Relaxed structures: Y6Sb2As3Te

One point defect at a time was put into Y6Sb2As3Te: Sb-on-As antisite (site 1 of 2); Te interstitial. The perfect cell has 36 atoms. Its lattice was held, and the atoms relaxed.

Y6Sb2As3Te (P-1), relaxed in r2SCAN:
{"group": "P-1", "cell": {"a": 4.231, "b": 8.529, "c": 9.513, "alpha": 103.51, "beta": 102.82, "gamma": 90.0}, "sites": [["As", "1a", 0, 0, 0], ["As", "2i", 0.3346, 0.6662, 0.6692], ["Sb", "2i", 0.334, 0.1683, 0.6682], ["Te", "1c", 0, 0.5, 0], ["Y", "2i", 0.1634, 0.0924, 0.3268], ["Y", "2i", 0.1731, 0.5754, 0.346], ["Y", "2i", 0.4961, 0.7674, 0.9924]]}

A neutral Sb-on-As antisite (site 1 of 2) in Y6Sb2As3Te (P-1), 36-atom cell, relaxed in r2SCAN:
{"group": "P-1", "cell": {"a": 9.521, "b": 11.195, "c": 11.242, "alpha": 64.75, "beta": 85.76, "gamma": 65.11}, "sites": [["As", "2i", 0.1104, 0.5552, 0.1128], ["As", "2i", 0.2247, 0.1098, 0.2216], ["As", "2i", 0.3353, 0.6654, 0.3345], ["As", "2i", 0.4434, 0.2229, 0.4456], ["Sb", "1a", 0, 0, 0], ["Sb", "2i", 0.1111, 0.0569, 0.6111], ["Sb", "2i", 0.2228, 0.607, 0.7204], ["Sb", "2i", 0.445, 0.7234, 0.9447], ["Te", "1g", 0, 0.5, 0.5], ["Te", "2i", 0.3285, 0.1675, 0.832], ["Y", "2i", 0.0194, 0.7428, 0.2486], ["Y", "2i", 0.1048, 0.7995, 0.8634], ["Y", "2i", 0.1239, 0.301, 0.3524], ["Y", "2i", 0.2107, 0.364, 0.9817], ["Y", "2i", 0.2316, 0.8609, 0.4663], ["Y", "2i", 0.3302, 0.9107, 0.0976], ["Y", "2i", 0.3497, 0.4172, 0.5728], ["Y", "2i", 0.4358, 0.472, 0.2006], ["Y", "2i", 0.4556, 0.9684, 0.685]]}

A neutral Sb-on-As antisite (site 1 of 2) in Y6Sb2As3Te (P-1), 36-atom cell, relaxed in PBEsol:
{"group": "P-1", "cell": {"a": 9.396, "b": 11.035, "c": 11.094, "alpha": 64.78, "beta": 85.89, "gamma": 65.17}, "sites": [["As", "2i", 0.1106, 0.5552, 0.1125], ["As", "2i", 0.2244, 0.1099, 0.2218], ["As", "2i", 0.3356, 0.6654, 0.3345], ["As", "2i", 0.4437, 0.2227, 0.4453], ["Sb", "1a", 0, 0, 0], ["Sb", "2i", 0.111, 0.0565, 0.6113], ["Sb", "2i", 0.2229, 0.6071, 0.7203], ["Sb", "2i", 0.4448, 0.7232, 0.9446], ["Te", "1g", 0, 0.5, 0.5], ["Te", "2i", 0.3275, 0.1675, 0.8319], ["Y", "2i", 0.0194, 0.7422, 0.2489], ["Y", "2i", 0.1041, 0.7994, 0.8638], ["Y", "2i", 0.124, 0.3018, 0.3526], ["Y", "2i", 0.2106, 0.3632, 0.9815], ["Y", "2i", 0.2325, 0.8605, 0.4658], ["Y", "2i", 0.3312, 0.9111, 0.0975], ["Y", "2i", 0.349, 0.4166, 0.5729], ["Y", "2i", 0.4352, 0.4722, 0.2013], ["Y", "2i", 0.4558, 0.9693, 0.6851]]}

A neutral Te interstitial in Y6Sb2As3Te (P-1), 36-atom cell, relaxed in r2SCAN:
37
Lattice="-2.0487 -4.2313 8.2792 -7.226 -2.1136 -8.2859 9.2778 -6.3494 0.0072" pbc="T T T"
Sb -1.237 -6.243 -6.939
As -4.857 -4.098 -5.66
Y -2.097 -4.238 -4.893
Te 0.911 -8.343 -4.289
Te 0.953 -4.279 -4.112
Y 3.858 -8.346 -3.717
Y -5.236 -6.244 -3.702
Te -2.487 -1.934 -2.953
As -2.483 -6.279 -2.866
Y 0.267 -10.4 -2.09
Y 0.288 -6.145 -1.814
Sb -6.083 -4.109 -1.599
Sb 3.385 -6.254 -1.517
As -0.728 -3.53 -0.954
Y -2.841 -8.358 -0.869
Y 6.376 -6.116 -0.852
Y -3.293 -4.297 -0.84
As -0.028 -12.515 -0.18
As -0.047 -8.399 -0.072
Y 2.787 -8.348 0.65
Y -6.499 -6.227 0.638
As 0.546 -4.637 0.631
Y 3.153 -4.091 0.678
Sb 5.803 -8.297 1.2
Sb -3.507 -6.302 1.342
Y -0.397 -2.078 1.561
Y -0.351 -10.508 1.826
Y -0.575 -6.566 2.062
As 2.366 -10.463 2.637
As 2.359 -6.297 2.688
Y -4.132 -3.978 3.255
Y 5.123 -6.253 3.417
Te -1.075 -3.961 3.871
Y 1.987 -8.37 4.664
As 4.763 -8.343 5.383
Y -1.388 -5.896 6.029
Sb 1.426 -6.217 6.776

A neutral Te interstitial in Y6Sb2As3Te (P-1), 36-atom cell, relaxed in PBEsol:
37
Lattice="-2.0326 -4.1719 8.17 -7.1233 -2.0844 -8.1654 9.159 -6.2608 -0.0045" pbc="T T T"
Sb -1.197 -6.157 -6.832
As -4.783 -4.033 -5.587
Y -2.063 -4.179 -4.803
Te 0.899 -8.222 -4.233
Te 0.935 -4.246 -4.021
Y 3.818 -8.231 -3.676
Y -5.173 -6.151 -3.666
Te -2.443 -1.917 -2.886
As -2.45 -6.2 -2.819
Y 0.254 -10.249 -2.08
Y 0.273 -6.085 -1.773
Sb -6.014 -4.048 -1.581
Sb 3.336 -6.165 -1.499
Y 6.298 -6.021 -0.861
As -0.705 -3.48 -0.939
Y -2.795 -8.25 -0.849
Y -3.253 -4.246 -0.831
As -0.031 -12.33 -0.192
As -0.045 -8.296 -0.059
Y 2.75 -8.238 0.642
Y -6.425 -6.131 0.628
As 0.554 -4.595 0.671
Y 3.132 -4.008 0.653
Sb 5.739 -8.181 1.165
Sb -3.482 -6.224 1.333
Y -0.379 -2.02 1.539
Y -0.336 -10.37 1.817
Y -0.607 -6.508 2.063
As 2.345 -10.317 2.601
As 2.313 -6.199 2.626
Y -4.07 -3.927 3.228
Y 5.05 -6.162 3.357
Te -1.06 -3.885 3.788
Y 1.943 -8.248 4.586
As 4.683 -8.22 5.297
Y -1.374 -5.793 5.918
Sb 1.41 -6.116 6.671
